Crystal record: AlB3N2Sb2 (R3m)

AlB3N2Sb2 was built from GaB3N2As2 (R3m; itself made from BN by substitution) by replacing Ga by Al, then replacing As by Sb.

PBEsol: plane-wave DFT (Quantum ESPRESSO), gave the structure
MACE-MPA-0: machine-learned potential, relaxed for itself

Computing times, on virtual CPUs of a shared server
Method | k-points | One run
PBEsol (Quantum ESPRESSO) | 14×14×14 | 4.2 min on 8 CPUs
revTPSS (VASP) | 14×14×14 | not given
MACE-MPA-0 | n/a | under 1 s on 1 CPU
One run is the wall time to compute the 8-atom cell from scratch, at fixed geometry with those k-points, plus any analysis of its bands, orbitals and charges, which differs between methods.

A machine-learned potential finds that this structure, once disturbed, distorts and gains at least 298 meV per atom. The density of states is a broadened average over interpolated bands, and can be 20% or more from the value at the Fermi level itself.

The crystal is trigonal (R3m). Its primitive cell in POSCAR format:
AlB3N2Sb2
1.0
1.6704 2.8932 0
-1.6704 2.8932 0
0 -1.9288 10.8268
B N Al Sb
3 2 1 2
Direct
0.0007 0.0007 0.0021
0.2364 0.2364 0.7092
0.7675 0.7675 0.3024
0.5569 0.5569 0.6708
0.8147 0.8147 0.4442
0.4993 0.4993 0.4978
0.3058 0.3058 0.9175
0.0687 0.0687 0.206

Property | PBEsol | MACE-MPA-0
Formation energy (eV/atom) | 0.213 | 0.172
Volume per atom (Å³) | 13.08 | 13.08
Density of states at E_F (states/eV per atom) | 0.12 | n/a

It has no band gap in PBEsol.

At 0 K, MACE-MPA-0 finds it unstable, with imaginary vibration at the zone centre (down to 259i cm⁻¹). In PBEsol it is unstable against its elements.